Relaxed structures: ZrTi3O8

In ZrTi3O8, one Ti atom in 6 (site 1 of 2) was replaced by Pd or Bi. All runs used one cell of 24 atoms, in which the atoms and the lattice relaxed.

Pd substituting for Ti (site 1 of 2) in ZrTi3O8 (Cmmm), 1 in 6, relaxed in PBEsol (VASP):
{"group": "Immm", "cell": {"a": 6.588, "b": 6.599, "c": 12.112}, "sites": [["O", "4g", 0, 0.1945, 0], ["O", "4h", 0, 0.195, 0.5], ["O", "8l", 0, 0.1853, 0.2506], ["O", "8m", 0.1995, 0.5, 0.1176], ["O", "8m", 0.2052, 0.5, 0.3797], ["Pd", "2b", 0, 0.5, 0.5], ["Ti", "2d", 0, 0.5, 0], ["Ti", "4i", 0, 0, 0.1206], ["Ti", "4i", 0, 0, 0.3752], ["Zr", "4j", 0, 0.5, 0.2502]]}

Bi substituting for Ti (site 1 of 2) in ZrTi3O8 (Cmmm), 1 in 6, spin-polarized, relaxed in PBEsol (VASP):
{"group": "Immm", "cell": {"a": 6.663, "b": 6.704, "c": 12.384}, "sites": [["Bi", "2b", 0, 0.5, 0.5], ["O", "4g", 0, 0.1895, 0], ["O", "4h", 0, 0.1778, 0.5], ["O", "8l", 0, 0.1873, 0.2544], ["O", "8m", 0.1981, 0.5, 0.1141], ["O", "8m", 0.2149, 0.5, 0.3643], ["Ti", "2d", 0, 0.5, 0], ["Ti", "4i", 0, 0, 0.1217], ["Ti", "4i", 0, 0, 0.3721], ["Zr", "4j", 0, 0.5, 0.2421]]}
